Relaxed structures: Hf4ZrN5

The amount of Sn in Hf4ZrN5 was varied, by putting it in place of one Hf atom (site 2 of 2) in cells of 20 and 10 atoms. In each cell the atoms and the lattice relaxed.

Hf4ZrN5 (I4/mmm), relaxed in PBEsol (VASP):
{"group": "I4/mmm", "cell": {"a": 3.182, "c": 22.556}, "sites": [["Hf", "4e", 0, 0, 0.2006], ["Hf", "4e", 0, 0, 0.4004], ["N", "2b", 0, 0, 0.5], ["N", "4e", 0, 0, 0.1016], ["N", "4e", 0, 0, 0.3006], ["Zr", "2a", 0, 0, 0]]}

Sn substituting for Hf (site 2 of 2) in Hf4ZrN5 (I4/mmm), 12.5% Sn, relaxed in PBEsol (VASP):
20
Lattice="-3.2019 3.2019 0 -3.1979 -3.1979 0 1.5989 1.5989 11.3969" pbc="T T T"
N -1.601 1.601 0.006
N -1.599 -1.599 0.064
Zr -3.2 0.002 0.06
Zr 0 0 0.058
Hf -1.599 -1.599 2.319
N -3.2 0.002 2.335
N 0 0 2.314
Hf -1.601 1.601 2.265
N -1.599 -1.599 4.55
Hf 0 0 4.528
N -1.601 1.601 4.524
Hf -3.2 0.002 4.571
Hf -1.599 -1.599 6.772
N -3.2 0.002 6.84
N 0 0 6.782
Hf -1.601 1.601 6.771
N -1.599 -1.599 9.078
Hf -3.2 0.002 9.125
Sn 0 0 9.132
N -1.601 1.601 9.08

Sn substituting for Hf (site 2 of 2) in Hf4ZrN5 (I4/mmm), 12.5% Sn, relaxed in r2SCAN (VASP):
20
Lattice="-3.218 3.218 0 -3.2122 -3.2122 0 1.6061 1.6061 11.4696" pbc="T T T"
N -1.606 -1.606 0.064
Zr -3.215 0.003 0.067
Zr 0 0 0.069
Hf -1.606 -1.606 2.336
N 0 0 2.342
Hf -1.609 1.609 2.272
N -3.215 0.003 2.363
N -1.609 1.609 4.544
N -1.606 -1.606 4.572
Hf -3.215 0.003 4.608
Hf 0 0 4.559
Hf -1.606 -1.606 6.803
N 0 0 6.829
Hf -1.609 1.609 6.804
N -3.215 0.003 6.895
N -1.606 -1.606 9.13
N -1.609 1.609 9.131
Hf -3.215 0.003 9.185
Sn 0 0 9.187
N -3.215 0.003 11.467

Sn substituting for Hf (site 2 of 2) in Hf4ZrN5 (I4/mmm), 25% Sn, relaxed in PBEsol (VASP):
10
Lattice="0 -3.1504 0.1935 -3.1314 0 0 1.5657 -0.7346 -12.9552" pbc="T T T"
Zr -1.589 -1.334 -12.344
N -0.023 -2.908 -12.182
N -1.589 -1.198 -10.119
Hf -0.023 -2.769 -9.971
Hf -1.589 -1.057 -7.829
N -0.023 -2.628 -7.658
N -1.589 -0.921 -5.616
Hf -0.023 -2.488 -5.338
N -0.023 -2.35 -3.238
Sn -1.589 -0.886 -2.48
